Relaxed structures: Cd3S2Se

In Cd3S2Se, one Se atom in 6 (site 1 of 2) was replaced by P, As or Te. All runs used one cell of 36 atoms, in which the atoms and the lattice relaxed.

P substituting for Se (site 1 of 2) in Cd3S2Se (Cm), 1 in 6, relaxed in PBEsol:
36
Lattice="-7.7535 -6.1823 -0.0087 7.7535 -6.1823 0.0087 -2.6037 0 9.6101" pbc="T T T"
Cd 4.061 -8.243 0.614
Cd -3.687 -6.191 0.582
Cd 4.067 -4.113 0.591
Cd 0.606 -10.298 1.099
Cd 0.606 -6.188 1.099
Cd 0.589 -2.061 1.122
S -7.332 -6.174 2.549
S 0.431 -8.243 2.552
S 0.422 -4.13 2.558
S -3.225 -10.284 3.052
S -3.225 -6.202 3.052
S -3.208 -2.061 3.074
Cd 5.874 -6.16 3.64
Cd -1.879 -4.144 3.631
Cd -1.842 -8.243 3.737
Cd 2.291 -8.243 4.272
Cd -5.461 -6.193 4.268
Cd 2.292 -4.11 4.277
S -5.633 -8.243 5.73
S 2.142 -6.178 5.722
S -5.612 -4.126 5.713
P -1.467 -8.243 6.196
Se -9.188 -6.136 6.221
Se -1.434 -4.168 6.23
Cd -0.067 -10.159 6.967
Cd -0.067 -6.328 6.967
Cd -0.062 -2.061 6.985
Cd -3.652 -8.243 7.328
Cd 3.988 -6.164 7.425
Cd -3.766 -4.14 7.417
Se -3.968 -10.272 8.982
Se -3.968 -6.214 8.982
Se -3.967 -2.061 8.984
S -7.569 -8.243 9.483
S 0.214 -6.18 9.486
S -7.539 -4.124 9.477

As substituting for Se (site 1 of 2) in Cd3S2Se (Cm), 1 in 6, relaxed in PBEsol:
36
Lattice="-7.7677 -6.1558 -0.0051 7.7677 -6.1558 0.0051 -2.613 0 9.6878" pbc="T T T"
Cd 4.093 -8.208 0.63
Cd -3.706 -6.17 0.596
Cd 4.061 -4.09 0.601
Cd 0.611 -10.259 1.1
Cd 0.611 -6.157 1.1
Cd 0.589 -2.052 1.13
S 0.45 -8.208 2.556
S -7.344 -6.148 2.579
S 0.423 -4.111 2.584
S -3.256 -10.248 3.063
S -3.256 -6.168 3.063
S -3.213 -2.052 3.101
Cd -1.847 -8.208 3.679
Cd 5.887 -6.126 3.656
Cd -1.88 -4.134 3.651
Cd 2.291 -8.208 4.294
Cd -5.479 -6.176 4.307
Cd 2.289 -4.083 4.312
S -5.674 -8.208 5.79
S 2.17 -6.152 5.764
S -5.598 -4.108 5.759
As -1.51 -8.208 6.219
Se -9.21 -6.077 6.259
Se -1.443 -4.183 6.264
Cd -0.096 -2.052 7.033
Cd 0.003 -10.14 7.061
Cd 0.003 -6.275 7.061
Cd -3.737 -8.208 7.449
Cd 4.004 -6.132 7.485
Cd -3.763 -4.128 7.48
Se -3.993 -10.248 9.082
Se -3.993 -6.167 9.082
Se -3.968 -2.052 9.055
S -7.605 -8.208 9.539
S 0.213 -6.161 9.572
S -7.555 -4.099 9.567

Te substituting for Se (site 1 of 2) in Cd3S2Se (Cm), 1 in 6, relaxed in PBEsol:
36
Lattice="-7.7451 -6.2944 0.007 7.7451 -6.2944 -0.007 -2.6204 0 9.633" pbc="T T T"
Cd 4.068 -8.393 0.6
Cd -3.711 -6.294 0.62
Cd 4.034 -4.196 0.613
Cd 0.603 -10.499 1.095
Cd 0.603 -6.286 1.095
Cd 0.59 -2.098 1.112
S 0.452 -8.393 2.502
S -7.323 -6.294 2.542
S 0.422 -4.197 2.535
S -3.218 -10.499 3.08
S -3.218 -6.286 3.08
S -3.213 -2.098 3.088
Cd -1.872 -8.393 3.517
Cd 5.871 -6.296 3.624
Cd -1.874 -4.195 3.631
Cd 2.271 -8.393 4.285
Cd -5.466 -6.31 4.285
Cd 2.279 -4.181 4.278
S -5.68 -8.393 5.711
S 2.161 -6.279 5.691
S -5.584 -4.211 5.698
Te -1.456 -8.393 6.249
Se -9.191 -6.302 6.241
Se -1.446 -4.189 6.234
Cd 0.017 -10.58 7.028
Cd 0.017 -6.205 7.028
Cd -0.106 -2.098 7.012
Cd 3.981 -6.286 7.437
Cd -3.764 -4.205 7.444
Cd -3.912 -8.393 7.502
Se -4.011 -10.511 9.023
Se -4.011 -6.274 9.023
Se -3.981 -2.098 8.987
S -7.55 -8.393 9.534
S 0.214 -6.291 9.541
S -7.531 -4.2 9.548
